Computed properties of Ti4Pd3Pt (Fmm2)

This crystal was built from TiPt (Pmma) by replacing 75% of the Pt by Pd in an ordered pattern.

How was it computed?
The geometry is from r2SCAN (VASP, 450 eV cutoff) under symmetry constraints. Values from PBEsol (VASP) and the machine-learned potential PET-OMAD-S follow a separate relaxation.

Computing times, on virtual CPUs of a shared Intel Xeon server
Method | k-points | One run
r2SCAN (VASP) | 9×9×9 | 2.5 min on 6 CPUs
PBEsol (VASP) | 9×9×9 | 3.4 min on 2 CPUs
mBEEF (VASP) | 9×9×9 | 20 min on 2 CPUs
PET-OMAD-S | n/a | under 1 s on 1 CPU
One run is the wall time to compute the 8-atom cell from scratch, at fixed geometry with those k-points, plus any analysis of its bands, orbitals and charges, which differs between methods.

The density of states is a broadened average over interpolated bands, and can be 20% or more from the value at the Fermi level itself.

Where are the atoms?
The crystal is orthorhombic, Fmm2 (No. 42), with a = 5.553 Å, b = 9.171 Å, c = 9.718 Å. Its sites are Ti 8d (0.251, 0, 0.226), 8b (1/4, 1/4, 0.023); Pt 4a (0, 0, 0.473); Pd 4a (0, 0, 0.966), 8c (0, 0.247, 0.282).

What does the calculation predict?
Property | r2SCAN | PBEsol | PET-OMAD-S
Formation energy (eV/atom) | −0.678 | −0.670 | −0.676
Volume per atom (Å³) | 15.47 | 15.07 | 15.04
Density of states within 0.4 eV of E_F (states/eV per atom) | 1.02 | 1.13 | n/a

It has no band gap in r2SCAN, and the states at the Fermi level are mainly Ti d.

What is known of its stability?
At 0 K, PET-OMAD-S finds it unstable against strain. Its r2SCAN energy of mixing from TiPt and TiPd in the Pmma structure is −9 meV/atom.